Relaxed structures: CrNiN2

One point defect at a time was put into CrNiN2: N vacancy; Cr vacancy. The perfect cell has 32 atoms. Its lattice was held, and the atoms relaxed.

A neutral N vacancy in CrNiN2 (I-42d), 32-atom cell, spin-polarized, relaxed in PBEsol (doubtful):
{"group": "C2", "cell": {"a": 8.561, "b": 8.561, "c": 9.587, "beta": 116.52}, "sites": [["Cr", "4c", 0.0599, 0.6868, 0.3762], ["Cr", "4c", 0.0605, 0.4368, 0.8739], ["Cr", "4c", 0.0612, 0.937, 0.8726], ["Cr", "4c", 0.0653, 0.1866, 0.3781], ["N", "2a", 0, 0.0514, 0], ["N", "2a", 0, 0.5526, 0], ["N", "2b", 0, 0.3032, 0.5], ["N", "4c", 0.1133, 0.0601, 0.7466], ["N", "4c", 0.1139, 0.563, 0.7499], ["N", "4c", 0.1161, 0.813, 0.255], ["N", "4c", 0.1194, 0.3175, 0.2568], ["N", "4c", 0.2496, 0.3231, 0.9993], ["N", "4c", 0.2497, 0.0716, 0.5097], ["Ni", "4c", 0.1712, 0.9262, 0.6179], ["Ni", "4c", 0.187, 0.191, 0.1298], ["Ni", "4c", 0.1874, 0.4441, 0.62], ["Ni", "4c", 0.1888, 0.6888, 0.1283]]}

A neutral Cr vacancy in CrNiN2 (I-42d), 32-atom cell, spin-polarized, relaxed in PBEsol:
{"group": "I-4", "cell": {"a": 6.053, "c": 17.156}, "sites": [["Cr", "2a", 0, 0, 0], ["Cr", "2b", 0, 0, 0.5], ["Cr", "2c", 0, 0.5, 0.25], ["Cr", "8g", 0.2479, 0.2518, 0.126], ["N", "8g", 0.0033, 0.2341, 0.5644], ["N", "8g", 0.0049, 0.7463, 0.3097], ["N", "8g", 0.0107, 0.2428, 0.0601], ["N", "8g", 0.0215, 0.7542, 0.8207], ["Ni", "4e", 0, 0, 0.2424], ["Ni", "4f", 0, 0.5, 0.5053], ["Ni", "8g", 0.2406, 0.7549, 0.1264]]}
